Crystal record: LaLu2NO2 (P-3m1)

LaLu2NO2 was derived from LaSc2NO2 (P-3m1) by replacing Sc by Lu.

Structure relaxed by r2SCAN in a DFT program. Relaxed separately: PBEsol.

Computing times, on virtual CPUs of a shared AMD EPYC server
Method | k-points | One run
r2SCAN | 13×13×4 | 44 s on 1 CPU
PBEsol | 13×13×4 | 27 s on 1 CPU
r2SCAN+SOC | 13×13×4 | 84 s on 1 CPU
HSE06 | 11×11×3 | 44 s on 4 CPUs
One run is the wall time to compute the 6-atom cell from scratch, at fixed geometry with those k-points, plus any analysis of its bands, orbitals and charges, which differs between methods.

The plasma energy is the unscreened one, from the bands' slopes on the Fermi surface, which was sampled on a fine grid of its own, and not on the k-mesh. It is not the plasmon's energy, which is shifted by transitions between bands. Among metals that have been measured, Drude fits to optical data mostly come within 10% of such values for simple and noble metals. They are up to about 40% lower for transition metals and their compounds, and lower still for strongly correlated ones. The mean over directions is a root mean square. The resistivity is only the part that phonons cause in a perfect, ordered crystal, by the Boltzmann equation with harmonic phonons and no thermal expansion. In tests, half of 74 compounds measured 1.1 to 2 times r2SCAN's value, or 1.2 to 2.1 times PBEsol's, in part from their defects. A quarter measured more, carbides often several times as much, and a few about a third less than was computed. Oxides are less sure: in IrO₂, both functionals give only about a quarter of a clean crystal's value. The mean over directions is the inverse of the mean conductivity, and is near a polycrystal's value.

data_LaLu2NO2
_symmetry_space_group_name_H-M 'P-3m1'
_symmetry_Int_Tables_number 164
_cell_length_a 3.372
_cell_length_b 3.372
_cell_length_c 8.738
_cell_angle_alpha 90
_cell_angle_beta 90
_cell_angle_gamma 120
loop_
_atom_site_label
_atom_site_fract_x
_atom_site_fract_y
_atom_site_fract_z
N1 0 0 0.5
O1 0.6667 0.3333 0.2115
Lu1 0.3333 0.6667 0.3452
La1 0 0 0

Method | Formation energy (eV/atom) | Volume per atom (Å³) | Resistivity from phonons at 300 K (mean over directions), in μΩ cm | Drude plasma energy (mean over directions), in eV
r2SCAN | −2.797 | 14.34 | 16.7 | 3.20
PBEsol | −2.653 | 13.91 | 13.1 | 3.87

It has no band gap in r2SCAN, and the states at the Fermi level are mainly Lu d and La d. It has none in HSE06 either.

At 0 K, r2SCAN finds no imaginary vibration in a supercell of 300 atoms.